Relaxed structures: ScGa3O6

One point defect at a time was put into ScGa3O6: Ga-on-Sc antisite; Ga vacancy (site 3 of 3); Sc-on-Ga antisite (site 3 of 3). The perfect cell has 40 atoms. Its lattice was held, and the atoms relaxed.

A neutral Ga-on-Sc antisite in ScGa3O6 (R3), 40-atom cell, relaxed in PBE (VASP):
{"group": "R3", "cell": {"a": 10.285, "c": 13.857}, "sites": [["Ga", "3a", 0, 0, 0.1431], ["Ga", "3a", 0, 0, 0.3524], ["Ga", "3a", 0, 0, 0.6459], ["Ga", "3a", 0, 0, 0.8574], ["Ga", "9b", 0.0001, 0.4991, 0.646], ["Ga", "9b", 0.003, 0.5027, 0.8572], ["Ga", "9b", 0.1681, 0.8318, 0.6888], ["O", "9b", 0.0002, 0.1517, 0.2494], ["O", "9b", 0.0073, 0.3556, 0.747], ["O", "9b", 0.0097, 0.1789, 0.5841], ["O", "9b", 0.0098, 0.8559, 0.7486], ["O", "9b", 0.0135, 0.8319, 0.0854], ["O", "9b", 0.0135, 0.6796, 0.5863], ["O", "9b", 0.1675, 0.4884, 0.5847], ["O", "9b", 0.1737, 0.6898, 0.0809], ["Sc", "9b", 0.0004, 0.4995, 0.1419]]}

A neutral Ga vacancy (site 3 of 3) in ScGa3O6 (R3), 40-atom cell, spin-polarized, relaxed in PBE (VASP):
{"group": "R3", "cell": {"a": 10.285, "c": 13.857}, "sites": [["Ga", "3a", 0, 0, 0.3533], ["Ga", "3a", 0, 0, 0.836], ["Ga", "9b", 0.0025, 0.5, 0.6455], ["Ga", "9b", 0.0056, 0.5045, 0.8567], ["Ga", "9b", 0.0075, 0.5065, 0.3549], ["O", "9b", 0.0043, 0.6579, 0.2547], ["O", "9b", 0.0104, 0.848, 0.7577], ["O", "9b", 0.0121, 0.3587, 0.7466], ["O", "9b", 0.0134, 0.2067, 0.5855], ["O", "9b", 0.0141, 0.8243, 0.0814], ["O", "9b", 0.1527, 0.0016, 0.2518], ["O", "9b", 0.168, 0.4886, 0.5828], ["O", "9b", 0.1797, 0.1531, 0.4188], ["Sc", "3a", 0, 0, 0.1386], ["Sc", "9b", 0.0035, 0.5004, 0.1386]]}

A neutral Sc-on-Ga antisite (site 3 of 3) in ScGa3O6 (R3), 40-atom cell, relaxed in PBE (VASP):
{"group": "R3", "cell": {"a": 10.285, "c": 13.857}, "sites": [["Ga", "3a", 0, 0, 0.354], ["Ga", "3a", 0, 0, 0.859], ["Ga", "9b", 0.003, 0.5009, 0.8562], ["Ga", "9b", 0.1667, 0.8327, 0.9794], ["Ga", "9b", 0.1679, 0.3364, 0.6876], ["O", "9b", 0.0028, 0.656, 0.2525], ["O", "9b", 0.009, 0.3567, 0.7476], ["O", "9b", 0.0116, 0.188, 0.5831], ["O", "9b", 0.0126, 0.8555, 0.7515], ["O", "9b", 0.0152, 0.8256, 0.0822], ["O", "9b", 0.1538, 0.0005, 0.2513], ["O", "9b", 0.1689, 0.4901, 0.5857], ["O", "9b", 0.1753, 0.6888, 0.0823], ["Sc", "3a", 0, 0, 0.1416], ["Sc", "3a", 0, 0, 0.6436], ["Sc", "9b", 0.167, 0.3347, 0.4746]]}
